AuMnSb (I-4m2)

The starting structure is Materials Project mp-5944.

PBE: plane-wave DFT (VASP), gave the structure
LAK: meta-GGA DFT (VASP), relaxed for itself

Computing times, on virtual CPUs of a shared server
Method | k-points | One run
PBE (VASP) | 8×8×6 | 3.5 min on 4 CPUs
LAK (VASP) | 8×8×6 | 7.4 min on 16 CPUs
One run is the wall time to compute the 6-atom cell from scratch, at fixed geometry with those k-points, plus any analysis of its bands, orbitals and charges, which differs between methods.

The density of states is a broadened average over interpolated bands, and can be 20% or more from the value at the Fermi level itself. The formation energy's elemental references include antiferromagnetic fcc Mn. Bulk AuMnSb was computed with one antiparallel order, which can lower its symmetry. At its relaxed geometry under PBE, the parallel order ends about 40 meV per magnetic atom higher, and no other order was tried.

Tetragonal, I-4m2 (No. 119), with a = 4.583 Å, c = 6.347 Å
Mn 2a (0, 0, 0)
Sb 2b (0, 0, 1/2)
Au 2c (0, 1/2, 1/4)

Property | PBE | LAK
Formation energy (eV/atom) | 0.021 | −0.180
Volume per atom (Å³) | 22.22 | 23.17
Density of states within 0.4 eV of E_F (states/eV per atom) | 0.29 | 0.13

It has no band gap in PBE. Local-orbital PBEsol in the program SIESTA disagrees on the formation energy, giving 0.193 eV/atom.

A sample of this composition has been made, with a cell that fits F-43m (quoted by Özdoğan et al., 2008).

At 0 K, local-orbital PBEsol in the program SIESTA finds no imaginary vibration at the zone centre. The machine-learned potential SevenNet-0 relaxes the crystal into a higher symmetry, or very nearly so. In PBE it is unstable against its elements.